Monoclinic MnAu2F8 from first principles

The starting structure is that of ZnAu2F8 (P21/c), with Zn replaced by Mn.

VASP relaxed the atoms and the lattice in PBE+U, with PBE PAW potentials (F, Mn_pv, Au), a 520 eV cutoff, Gaussian smearing of 0.05 eV, U = 3.9 eV on Mn d and 4×4×2 k-points along the computed cell's own vectors. r2SCAN was run once at that geometry, with no U, from the same starting spins. The spins are collinear and spin–orbit coupling is left out, so no moment has an orbital part. An atom's moment is the part within a sphere round it, so the atoms' moments needn't add up to the cell's. In a test, such moments on V to Ni lay typically 0.2 to 0.4 μB from measured ordered moments. In a test, a search of spin orders like the one below ended with antiparallel spins for three in four known antiferromagnets, and with parallel ones for seven in eight ferromagnets.

Computing times, on virtual CPUs of a shared server
Method | k-points | Work | Runs | Total CPU time
PBE+U (VASP) | 4×4×2 | 1 cell of 22 atoms, relaxed | 5 | 3.3 h
r2SCAN (VASP) | 4×4×2 | 1 cell of 22 atoms, fixed geometry | 1 | 99 min
A total includes any relaxation, mostly from another method's geometry, and further runs for band edges, spin states, other properties or references, whose cells and meshes can differ.

The PBE+U formation energy is against the pure elements, each relaxed by the same method but with no U on Mn. It includes the fitted corrections of Wang et al. (2021) that the Materials Project uses: −0.462 eV for each F and −1.668 eV for each Mn. In a test on known compounds, such values lay typically 0.05 eV per atom from measured enthalpies, and over 0.18 in one case of ten. It doesn't show whether the crystal is stable against other compounds.

The crystal is monoclinic (P21/c). Its 22-atom cell in extended XYZ format, in Å:
22
Lattice="5.746 0 -0.016 0 5.8715 0 -3.8483 0 10.6905" pbc="T T T"
F -0.707 3.705 8.703
F 0.681 0.769 7.317
F 2.605 2.166 1.972
F 1.217 5.102 3.358
F 4.66 4.064 0.322
F -0.838 1.128 5.008
F 1.663 4.55 0.634
F 2.159 1.614 4.695
F 0.235 1.321 10.041
F -0.261 4.257 5.979
F 4.291 4.624 2.988
F -0.469 1.688 2.342
F -2.394 1.248 7.687
F 2.367 4.183 8.333
F 2.736 4.743 5.667
F -2.762 1.808 10.353
Mn 2.873 2.936 -0.008
Mn 0.949 0 5.337
Au -1.841 4.229 7.181
Au 1.815 1.293 8.839
Au 3.739 1.643 3.494
Au 0.083 4.579 1.836

Spin moments in μB, in the same order of atoms:
PBE+U: 0.00 0.00 0.00 0.00 0.00 0.00 0.01 −0.01 0.01 −0.01 0.01 −0.01 0.01 −0.01 0.00 0.00 4.63 −4.63 −0.01 0.01 −0.01 0.01
r2SCAN: 0.00 0.00 0.00 0.00 0.01 −0.01 0.01 −0.01 0.01 −0.01 0.01 −0.01 0.01 −0.01 −0.01 0.01 4.52 −4.52 −0.02 0.02 −0.02 0.02

Net spin moment of the 22-atom cell: PBE+U gives 0.00 μB, r2SCAN gives 0.00 μB
Formation energy: PBE+U gives −1.858 eV/atom
Volume: PBE+U gives 16.38 Å³ per atom

In PBE+U the state given has antiparallel spins that cancel, and a gap at the computed k-points. Its spins started with sizes of 5 μB on Mn. The crystal was first relaxed from a start with parallel spins, and one other pattern of signs was then tried at that geometry. That lay 6 meV per atom of Mn below the first state, so it was relaxed in its turn and is the one given. The first had parallel spins, with a net moment of 10.00 μB for this cell. So small a difference leaves the true order open. The relaxation kept the symmetry of the atoms and their starting spins. Any distortions of under 0.02 Å were then averaged out.